La2MnGaO6 (R-3)

La2MnGaO6 was built from LaGaO3 (R-3c) by replacing 50% of the Ga by Mn in an ordered pattern.

How was it computed?
r2SCAN: meta-GGA DFT (our DFT code), gave the structure
PBEsol: plane-wave DFT (our DFT code), relaxed for itself

Computing times, on virtual CPUs of a shared AMD EPYC server
Method | k-points | One run
r2SCAN (our DFT code) | 7×7×7 | 92 s on 1 CPU
r2SCAN (VASP) | 7×7×7 | not given
PBEsol (our DFT code) | 7×7×7 | 58 s on 1 CPU
r2SCAN+rVV10 (our DFT code) | 7×7×7 | 56 s on 1 CPU
v2-sregTM (VASP) | 7×7×7 | not given
PBEsol+DMFT (w2dynamics) | 8×8×8 | not given
One run is the wall time to compute the 10-atom cell from scratch, at fixed geometry with those k-points, plus any analysis of its bands, orbitals and charges, which differs between methods. DMFT's k-points and times are for primitive cells, which can have fewer atoms, and one run covers its bands and all the iterations of its loop.

A machine-learned potential finds that this structure, once disturbed, distorts and gains at least 21 meV per atom. r2SCAN often misses the gap of magnetic compounds like this one. The formation energy's elemental references include antiferromagnetic fcc Mn. The density of states is a broadened average over interpolated bands, and can be 20% or more from the value at the Fermi level itself. Bulk La2MnGaO6 was computed with parallel spins. At its relaxed geometry under PBEsol, the lower of two antiparallel starts ends about 20 meV per magnetic atom higher, and no other order was tried.

What does the calculation predict?
Property | r2SCAN | PBEsol
Formation energy (eV/atom) | −2.952 | −2.698
Spin moment per atom (μB) | 0.40 | 0.40
Volume per atom (Å³) | 11.92 | 11.72
Density of states within 0.4 eV of E_F (states/eV per atom) | 0.17 | 0.19

It has no band gap in r2SCAN, and the states at the Fermi level are mainly Mn d and O p. The hybrid HSE06 in our DFT code has no result, as its electronic state failed the program's own checks. The hybrid HISS in our DFT code has no result, as its electronic state failed the program's own checks. Dynamical mean-field theory (PBEsol+DMFT in w2dynamics; U = 6.8 eV and J = 0.76 eV on Mn d; a static U of 8 eV on O p; no 4f states) describes the paramagnet at 600 K. Such results depend on U and J, and a gap is typically 0.6 eV off. The paramagnet is an insulator, whose states are 61% Mn d just below the gap and 71% just above. It has a gap of about 0.5 eV and unscreened d moments of up to 3.8 μB.

What has been measured?
A sample of this composition has been made, with a cell that fits Pnma (Cussen et al., 2001).

What is known of its stability?
At 0 K, the machine-learned potential CHGNet 0.3.0 finds it unstable, with imaginary vibration at the zone centre (down to 66i cm⁻¹).

Where are the atoms?
The crystal is trigonal (R-3). Its primitive cell in POSCAR format:
La2MnGaO6
1.0
2.7782 1.604 4.4578
-2.7782 1.604 4.4578
0 -3.208 4.4578
O Mn Ga La
6 1 1 2
Direct
0.6861 0.8115 0.2513
0.3139 0.1885 0.7487
0.2513 0.6861 0.8115
0.7487 0.3139 0.1885
0.8115 0.2513 0.6861
0.1885 0.7487 0.3139
0 0 0
0.5 0.5 0.5
0.25 0.25 0.25
0.75 0.75 0.75